Crystal record: BaSrCoGe (Pm)

This crystal was built from Sr2IrGe (R3m) by replacing Ir by Co, then making a 1 + 1 superlattice of Sr and Ba (10-10) planes (on the ordered crystal's own axes).

How was it computed?
Our DFT code relaxed the cell in r2SCAN, with our DFT code's soft PAW datasets, plane waves to 500 eV, Gaussian smearing of 0.1 eV. That geometry also served for the hybrid HSE06 (our DFT code). A copy was also relaxed with PBEsol (our DFT code) and the machine-learned potential PET-OMat-S.

Computing times, on virtual CPUs of a shared AMD EPYC server
Method | k-points | One run
r2SCAN (our DFT code) | 8×5×4 | 2.5 min on 1 CPU
r2SCAN (VASP) | 8×5×4 | not given
PBEsol (our DFT code) | 8×5×4 | 86 s on 1 CPU
r2SCAN (our DFT code, second run) | 8×5×4 | 2 min on 1 CPU
HSE06 (our DFT code) | 8×5×4 | 4.2 min on 6 CPUs
PET-OMat-S | n/a | under 1 s on 1 CPU
One run is the wall time to compute the 8-atom cell from scratch, at fixed geometry with those k-points, plus any analysis of its bands, orbitals and charges, which differs between methods.

The properties listed below are for a state with no moment on Co. HSE06 tends to make a metal's bands too wide and its moments too large, so a GGA is often nearer to measurement. The density of states is a broadened average over interpolated bands, and can be 20% or more from the value at the Fermi level itself.

Where are the atoms?
Monoclinic, Pm (No. 6), with a = 7.264 Å, b = 4.218 Å, c = 8.928 Å, β = 105.3°
Ge 1a (0.748, 0, 0.253), 1b (0.253, 1/2, 0.250)
Ba 1a (0.998, 0, 0.995), 1a (0.169, 0, 0.507)
Sr 1b (0.509, 1/2, 0.013), 1b (0.661, 1/2, 0.490)
Co 1a (0.415, 0, 0.251), 1b (0.918, 1/2, 0.252)

What is known of its stability?
At 0 K, PET-OMat-S finds almost no stiffness against one strain.

What does the calculation predict?
Property | r2SCAN | HSE06 | PBEsol | PET-OMat-S
Formation energy (eV/atom) | −0.174 | n/a | −0.249 | −0.225
Volume per atom (Å³) | 32.98 | n/a | 31.53 | 33.65
Density of states within 0.4 eV of E_F (states/eV per atom) | 1.06 | 0.83 | 1.06 | n/a

It has no band gap in r2SCAN. It has none in HSE06 either.